Relaxed structures: Cu2NiSn

In Cu2NiSn, a fraction x of the Sn atoms was replaced by In. Every composition used one cell of 16 atoms with 4 of these sites, and the atoms and the lattice relaxed.

Cu2NiSn (P4/nmm), relaxed in r2SCAN:
{"group": "P4/nmm", "origin": 2, "cell": {"a": 3.885, "c": 7.144}, "sites": [["Cu", "2b", 0.25, 0.75, 0.5], ["Cu", "2c", 0.25, 0.25, 0.755], ["Ni", "2a", 0.25, 0.75, 0], ["Sn", "2c", 0.25, 0.25, 0.2364]]}

Cu8Ni4InSn3 (I4mm), relaxed in PBEsol:
{"group": "I4mm", "cell": {"a": 5.425, "c": 14.436}, "sites": [["Cu", "2a", 0, 0, 0.1244], ["Cu", "2a", 0, 0, 0.6211], ["Cu", "4b", 0, 0.5, 0.3778], ["Cu", "8c", 0.2488, 0.2488, 0.7497], ["In", "2a", 0, 0, 0.3796], ["Ni", "8c", 0.249, 0.249, 0.0004], ["Sn", "2a", 0, 0, 0.8812], ["Sn", "4b", 0, 0.5, 0.1187]]}

Cu8Ni4InSn3 (I4mm), relaxed in HSE06 (doubtful: it relaxed to a cell whose proportions differ from the given one's by over 8%):
{"group": "I4mm", "cell": {"a": 5.753, "c": 13.269}, "sites": [["Cu", "2a", 0, 0, 0.127], ["Cu", "2a", 0, 0, 0.618], ["Cu", "4b", 0, 0.5, 0.3779], ["Cu", "8c", 0.2475, 0.2475, 0.7494], ["In", "2a", 0, 0, 0.3834], ["Ni", "8c", 0.246, 0.246, 0.0009], ["Sn", "2a", 0, 0, 0.8834], ["Sn", "4b", 0, 0.5, 0.1155]]}

Cu4Ni2InSn (Imma), relaxed in PBEsol:
{"group": "Imma", "cell": {"a": 5.552, "b": 5.556, "c": 13.75}, "sites": [["Cu", "4e", 0, 0.25, 0.1298], ["Cu", "4e", 0, 0.25, 0.6246], ["Cu", "8f", 0.2462, 0, 0], ["In", "4e", 0, 0.25, 0.3704], ["Ni", "8g", 0.25, 0.0033, 0.75], ["Sn", "4e", 0, 0.25, 0.8688]]}

Cu4Ni2InSn (Imma), relaxed in HSE06:
{"group": "Imma", "cell": {"a": 5.671, "b": 5.673, "c": 13.654}, "sites": [["Cu", "4e", 0, 0.25, 0.1319], ["Cu", "4e", 0, 0.25, 0.6243], ["Cu", "8f", 0.2448, 0, 0], ["In", "4e", 0, 0.25, 0.3673], ["Ni", "8g", 0.25, 0.0064, 0.75], ["Sn", "4e", 0, 0.25, 0.8666]]}

Cu8Ni4In3Sn (I4mm), relaxed in PBEsol:
{"group": "I4mm", "cell": {"a": 5.498, "c": 13.997}, "sites": [["Cu", "2a", 0, 0, 0.3755], ["Cu", "2a", 0, 0, 0.8801], ["Cu", "4b", 0, 0.5, 0.1226], ["Cu", "8c", 0.2482, 0.2482, 0.7497], ["In", "2a", 0, 0, 0.1208], ["In", "4b", 0, 0.5, 0.3795], ["Ni", "8c", 0.249, 0.249, 0.5005], ["Sn", "2a", 0, 0, 0.6187]]}

Cu8Ni4In3Sn (I4mm), relaxed in HSE06:
{"group": "I4mm", "cell": {"a": 5.597, "c": 14.002}, "sites": [["Cu", "2a", 0, 0, 0.3754], ["Cu", "2a", 0, 0, 0.8822], ["Cu", "4b", 0, 0.5, 0.1218], ["Cu", "8c", 0.2479, 0.2479, 0.7494], ["In", "2a", 0, 0, 0.1177], ["In", "4b", 0, 0.5, 0.3818], ["Ni", "8c", 0.2473, 0.2473, 0.5007], ["Sn", "2a", 0, 0, 0.6168]]}

Cu2NiIn (P4/nmm), relaxed in r2SCAN:
{"group": "P4/nmm", "origin": 2, "cell": {"a": 3.87, "c": 7.139}, "sites": [["Cu", "2b", 0.25, 0.75, 0.5], ["Cu", "2c", 0.25, 0.25, 0.7569], ["In", "2c", 0.25, 0.25, 0.2404], ["Ni", "2a", 0.25, 0.75, 0]]}

Cu2NiIn (P4/nmm), relaxed in PBEsol:
{"group": "P4/nmm", "origin": 2, "cell": {"a": 3.847, "c": 7.128}, "sites": [["Cu", "2b", 0.25, 0.75, 0.5], ["Cu", "2c", 0.25, 0.25, 0.7566], ["In", "2c", 0.25, 0.25, 0.241], ["Ni", "2a", 0.25, 0.75, 0]]}

Cu2NiIn (P4/nmm), relaxed in HSE06:
{"group": "P4/nmm", "origin": 2, "cell": {"a": 3.906, "c": 7.181}, "sites": [["Cu", "2b", 0.25, 0.75, 0.5], ["Cu", "2c", 0.25, 0.25, 0.7584], ["In", "2c", 0.25, 0.25, 0.236], ["Ni", "2a", 0.25, 0.75, 0]]}
